Computed properties of ScIn2Al3Mg3O12 (Cm)

ScIn2Al3Mg3O12 was built from InGaZnO4 (R3m) by replacing Ga by Al, then replacing Zn by Mg, then replacing 33.3% of the In by Sc in an ordered pattern.

Method
Structure relaxed by r2SCAN in the program VASP. Also run on that structure: the hybrid HSE06 (VASP). Relaxed separately: PBEsol (VASP).

Computing times, on virtual CPUs of a shared Intel Xeon server
Method | k-points | One run
r2SCAN (VASP) | 5×5×3 | not given
r2SCAN (GPAW) | 5×5×3 | 20 min on 8 CPUs
PBEsol (VASP) | 5×5×3 | not given
LAK (VASP) | 5×5×3 | not given
HSE06 (VASP) | 3×3×2 | not given
One run is the wall time to compute the 21-atom cell from scratch, at fixed geometry with those k-points, plus any analysis of its bands, orbitals and charges, which differs between methods.

Structure
Monoclinic, Cm (No. 8), with a = 5.662 Å, b = 9.806 Å, c = 8.553 Å, β = 102.7°
O 2a (0.714, 0, 0.116), 4b (0.201, 0.162, 0.116), 4b (0.288, 0.335, 0.858), 2a (0.282, 0, 0.858), 2a (0.877, 0, 0.633), 4b (0.378, 0.167, 0.632), 4b (0.138, 0.333, 0.413), 2a (0.138, 0, 0.415)
Mg 2a (0.785, 0, 0.354), 4b (0.284, 0.166, 0.354)
Al 4b (0.212, 0.333, 0.637), 2a (0.213, 0, 0.637)
Sc 2a (0.995, 0, 0.987)
In 4b (0.497, 0.167, 0.990)

Properties
Property | Method and value
Band gap (eV) | r2SCAN gives 3.75, HSE06 gives 4.77, PBEsol gives 3.00
Formation energy (eV/atom) | r2SCAN gives −2.944, PBEsol gives −2.722
Volume per atom (Å³) | r2SCAN gives 11.03, PBEsol gives 11.07
Harmonic-mean electron mass (m_e) | r2SCAN gives 0.375, PBEsol gives 0.346

In r2SCAN the gap is indirect; the valence edge is mainly O p; the conduction edge is mainly In s and O s.

Stability
At 0 K, the machine-learned potential SevenNet-0 finds no imaginary vibration at the zone centre. Its r2SCAN energy of mixing from InAlMgO4 and ScAlMgO4 in the R3m structure is +10 meV/atom.